La2BC3 (Amm2)

This crystal was derived from LaC2 (I4/mmm) by replacing 25% of the C by B in an ordered pattern.

r2SCAN: meta-GGA DFT (our DFT code), gave the structure
PBEsol: plane-wave DFT (our DFT code), relaxed for itself
SevenNet-0: machine-learned potential, relaxed for itself

Computing times, on virtual CPUs of a shared Intel Xeon (Granite Rapids) server
Method | k-points | One run
r2SCAN (our DFT code) | 9×9×7 | 2.6 min on 1 CPU
r2SCAN (GPAW) | 9×9×7 | not given
PBEsol (our DFT code) | 9×9×7 | 91 s on 1 CPU
r2SCAN+SOC (our DFT code) | 9×9×7 | 5.3 min on 2 CPUs
SevenNet-0 | n/a | under 1 s on 1 CPU
One run is the wall time to compute the 6-atom cell from scratch, at fixed geometry with those k-points, plus any analysis of its bands, orbitals and charges, which differs between methods.

The formation energy's elemental references include diamond-cubic C. The density of states is a broadened average over interpolated bands, and can be 20% or more from the value at the Fermi level itself.

data_La2BC3
_symmetry_space_group_name_H-M 'Amm2'
_symmetry_Int_Tables_number 38
_cell_length_a 5.64
_cell_length_b 5.671
_cell_length_c 6.751
_cell_angle_alpha 90
_cell_angle_beta 90
_cell_angle_gamma 90
loop_
_atom_site_label
_atom_site_fract_x
_atom_site_fract_y
_atom_site_fract_z
B1 0 0 0.6113
C1 0.5 0 0.0827
C2 0 0 0.4053
C3 0.5 0 0.893
La1 0 0 0.0209
La2 0.5 0 0.4868

Method | Formation energy (eV/atom) | Volume per atom (Å³) | Bulk modulus (GPa) | Density of states within 0.4 eV of E_F (states/eV per atom)
r2SCAN | −0.248 | 17.99 | n/a | 0.23
PBEsol | 0.009 | 17.22 | n/a | 0.31
SevenNet-0 | −0.157 | 17.50 | 88 | n/a

It has no band gap in r2SCAN, and the states at the Fermi level are mainly La d and C p.

At 0 K, PBEsol finds it unstable, with imaginary vibration at the zone centre (down to 83i cm⁻¹).